Ni2Sn (P63/mmc)

This crystal was built from Ni2Ge (P63/mmc) by replacing Ge by Sn.

We optimised the atoms and lattice with plane-wave r2SCAN in VASP, keeping the symmetry. For comparison we relaxed it with PBEsol (VASP), the machine-learned potential PET-OMat-S and revTPSS (VASP).

Computing times, on virtual CPUs of a shared Intel Xeon server
Method | k-points | One run
r2SCAN (VASP) | 10×10×7 | not given
r2SCAN (GPAW) | 10×10×7 | 1.8 min on 8 CPUs
PBEsol (VASP) | 10×10×7 | not given
revTPSS (VASP) | 10×10×7 | not given
PET-OMat-S | n/a | under 1 s on 1 CPU
One run is the wall time to compute the 6-atom cell from scratch, at fixed geometry with those k-points, plus any analysis of its bands, orbitals and charges, which differs between methods.

The properties listed below are for a state with no moment on Ni. The density of states is a broadened average over interpolated bands, and can be 20% or more from the value at the Fermi level itself.

The crystal is hexagonal (P63/mmc). Its primitive cell in POSCAR format:
Ni2Sn
1.0
4.2493 0 0
-2.1247 3.68 0
0 0 5.2291
Ni Sn
4 2
Direct
0.6667 0.3333 0.25
0.3333 0.6667 0.75
0 0 0
0 0 0.5
0.6667 0.3333 0.75
0.3333 0.6667 0.25

Property | r2SCAN | PBEsol | PET-OMat-S | revTPSS
Formation energy (eV/atom) | −0.113 | −0.214 | −0.155 | −0.232
Volume per atom (Å³) | 13.63 | 13.46 | 13.99 | 13.41
Bulk modulus (GPa) | n/a | 169 | 150 | n/a
Density of states at E_F (states/eV per atom) | 0.59 | 0.61 | n/a | 0.60
Shear modulus (GPa) | n/a | 44 | 39 | n/a
Debye temperature from elasticity (K) | n/a | 299 | 287 | n/a
Highest phonon at Γ (cm⁻¹) | n/a | 262 | 252 | n/a

It has no band gap in r2SCAN, and the states at the Fermi level are mainly Ni d.

At 0 K, PBEsol finds no imaginary vibration at the zone centre.